NbZrS2Te2 (P-6m2)

NbZrS2Te2 was built from WMoS2Te2 (P-6m2; itself made from MoTe2 by substitution) by replacing Mo by Zr, then replacing W by Nb.

Method
Structure relaxed by rVV10 in the program VASP. Relaxed separately: r2SCAN+rVV10 (our DFT code) and LDA (our DFT code).

Computing times, on virtual CPUs of a shared Intel Xeon (Granite Rapids) server
Method | k-points | One run
rVV10 (VASP) | 12×12×3 | not given
LDA (our DFT code) | 12×12×3 | 30 s on 1 CPU
r2SCAN+rVV10 (our DFT code) | 12×12×3 | 59 s on 1 CPU
One run is the wall time to compute the 6-atom cell from scratch, at fixed geometry with those k-points, plus any analysis of its bands, orbitals and charges, which differs between methods.

The density of states is a broadened average over interpolated bands, and can be 20% or more from the value at the Fermi level itself. The formation energy's elemental references include the S8 molecule. The geometry comes from the rVV10 functional, which tends to make lattice constants too large, by up to about 3%.

Properties
Property | rVV10 | r2SCAN+rVV10 | LDA
Formation energy (eV/atom) | −0.824 | n/a | −0.930
Volume per atom (Å³) | 24.35 | 24.12 | 21.85
Density of states at E_F (states/eV per atom) | 1.06 | 0.82 | 0.87

It has no band gap in rVV10, and the states at the Fermi level are mainly Nb d, Zr d and Te p.

Stability
At 0 K, rVV10 in our DFT code finds it unstable, with imaginary vibration at the zone centre (down to 50i cm⁻¹).

Structure
The crystal is hexagonal (P-6m2). Its primitive cell in fractional coordinates:
a, b, c = 3.52, 3.52, 13.616 Å; α, β, γ = 90°, 90°, 120°
S 0.3333 0.6667 0.888
S 0.3333 0.6667 0.112
Zr 0.3333 0.6667 0.5
Te 0 0 0.3431
Te 0 0 0.6569
Nb 0 0 0